Relaxed structures: NiCuAl

Films of NiCuAl with (110) faces were cut to different thicknesses. Each has the bulk's composition, and bare surfaces. The in-plane lattice was held at the bulk's, and all atoms relaxed.

The (110) surface of NiCuAl (F-43m), 3.9 Å film, relaxed in PBE (VASP):
6
Lattice="5.5788 0 0 0 3.9448 0 0 0 14.9724" pbc="T T F"
Ni 2.734 1.972 6.362
Cu 4.155 0 6.582
Al 1.479 0 6.83
Al 4.269 1.972 8.143
Cu 1.365 1.972 8.39
Ni 5.524 0 8.61

The (110) surface of NiCuAl (F-43m), 5.9 Å film, relaxed in PBE (VASP):
9
Lattice="5.5788 0 0 0 3.9448 0 0 0 16.9449" pbc="T T F"
Ni 2.813 1.972 6.425
Cu 4.167 0 6.537
Al 1.548 0 6.802
Ni 5.462 0 8.472
Cu 1.344 1.972 8.472
Al 4.033 1.972 8.472
Al 1.548 0 10.143
Cu 4.167 0 10.408
Ni 2.813 1.972 10.52

The (110) surface of NiCuAl (F-43m), 7.9 Å film, relaxed in PBE (VASP):
12
Lattice="5.5788 0 0 0 3.9448 0 0 0 18.9173" pbc="T T F"
Ni 2.832 1.972 6.415
Cu 4.199 0 6.561
Al 1.587 0 6.834
Cu 1.326 1.972 8.434
Al 4.089 1.972 8.441
Ni 5.492 0 8.51
Ni 2.703 1.972 10.407
Al 1.3 0 10.477
Cu 4.116 0 10.483
Al 4.377 1.972 12.083
Cu 1.409 1.972 12.356
Ni 0.043 0 12.502

The (110) surface of NiCuAl (F-43m), 9.9 Å film, relaxed in PBE (VASP):
15
Lattice="5.5788 0 0 0 3.9448 0 0 0 20.8897" pbc="T T F"
Ni 2.826 1.972 6.399
Cu 4.198 0 6.575
Al 1.585 0 6.845
Al 4.108 1.972 8.421
Ni 5.509 0 8.518
Cu 1.358 1.972 8.464
Al 1.366 0 10.445
Cu 4.118 0 10.445
Ni 2.765 1.972 10.445
Ni 5.509 0 12.372
Cu 1.358 1.972 12.426
Al 4.108 1.972 12.468
Al 1.585 0 14.045
Cu 4.198 0 14.314
Ni 2.826 1.972 14.491
